WTi2S2Se2Te2 (P3m1)

WTi2S2Se2Te2 was modelled from WMo2S2Se2Te2 (P3m1) by rearranging the Se and Te atoms into a pattern of space group P3m1, then replacing Mo by Ti.

Method
Our DFT code relaxed the cell in r2SCAN+rVV10, with our DFT code's soft PAW datasets, plane waves to 500 eV, Gaussian smearing of 0.1 eV. A copy was also relaxed with rVV10 (our DFT code).

Computing times, on virtual CPUs of a shared AMD EPYC server
Method | k-points | One run
r2SCAN+rVV10 (our DFT code) | 12×12×1 | 2.1 min on 2 CPUs
r2SCAN+rVV10 (VASP) | 12×12×1 | not given
rVV10 (our DFT code) | 12×12×1 | 2.3 min on 1 CPU
r2SCAN (our DFT code) | 12×12×1 | 96 s on 2 CPUs
HISS (our DFT code) | 7×7×1 | 2.9 min on 6 CPUs
HSE06 (our DFT code) | 7×7×1 | 2.6 min on 6 CPUs
One run is the wall time to compute the 18-atom cell from scratch, at fixed geometry with those k-points, plus any analysis of its bands, orbitals and charges, which differs between methods.

The formation energy's elemental references include the S8 molecule. The density of states is a broadened average over interpolated bands, and can be 20% or more from the value at the Fermi level itself.

Properties
Method | Formation energy (eV/atom) | Volume per atom (Å³) | Density of states within 0.4 eV of E_F (states/eV per atom)
r2SCAN+rVV10 | −0.846 | 22.80 | 0.47
rVV10 | −0.698 | 23.25 | 0.59

It has no band gap in r2SCAN+rVV10, and the states at the Fermi level are mainly Ti d.

Structure
The crystal is trigonal (P3m1). Its primitive cell in fractional coordinates:
a, b, c = 3.409, 3.409, 40.775 Å; α, β, γ = 90°, 90°, 120°
S 0.3333 0.6667 0.0415
S 0.3333 0.6667 0.5413
S 0.3333 0.6667 0.4682
S 0.3333 0.6667 0.9685
Se 0 0 0.3003
Se 0.3333 0.6667 0.1309
Se 0.3333 0.6667 0.6322
Se 0.3333 0.6667 0.7115
Te 0 0 0.7939
Te 0 0 0.3859
Te 0 0 0.887
Te 0.3333 0.6667 0.2165
Ti 0 0 0.1686
Ti 0 0 0.6717
Ti 0.3333 0.6667 0.3381
Ti 0.3333 0.6667 0.8404
W 0 0 0.005
W 0 0 0.5048